Computed properties of PdPtCo2O4 (C2/m)

The starting structure is that of PdCoO2 (R-3m), with half of the Pd replaced by Pt in one ordered arrangement.

Quantum ESPRESSO relaxed the cell in LDA, with GBRV 1.5 ultrasoft LDA pseudopotentials, cutoffs of 45 Ry for the orbitals and 360 Ry for the density, and Gaussian smearing of 0.1 eV. A copy was also relaxed with the machine-learned potential SevenNet-l3i5.

Computing times, on virtual CPUs of a shared server
Method | k-points | One run
LDA (Quantum ESPRESSO) | 13×8×13 | 2.3 min on 16 CPUs
SevenNet-l3i5 | n/a | under 1 s on 1 CPU
One run is the wall time to compute the 8-atom cell from scratch, at fixed geometry with those k-points, plus any analysis of its bands, orbitals and charges, which differs between methods.

The density of states is a broadened average over interpolated bands, and can be 20% or more from the value at the Fermi level itself. The properties listed below are for a state with no moment on Co.

The crystal is monoclinic (C2/m). Its primitive cell in POSCAR format:
PdPtCo2O4
1.0
0 0 2.7833
-4.8137 0.0003 0
0.8027 -5.8501 -1.3916
O Co Pd Pt
4 2 1 1
Direct
0.3319 0.4439 0.6637
0.1693 0.0566 0.3385
0.8307 0.9434 0.6615
0.6681 0.5561 0.3363
0.7499 0.2497 0.4999
0.2501 0.7503 0.5001
0 0 0
0.5 0.5 0

At 0 K, SevenNet-l3i5 finds no imaginary vibration in a supercell of 32 atoms.

Formation energy (eV/atom): LDA gives −1.167
Volume per atom (Å³): LDA gives 9.80, SevenNet-l3i5 gives 10.81
Bulk modulus (GPa): SevenNet-l3i5 gives 238
Density of states at E_F (states/eV per atom): LDA gives 0.16

It has no band gap in LDA, and the states at the Fermi level are mainly Pd d and Pt d.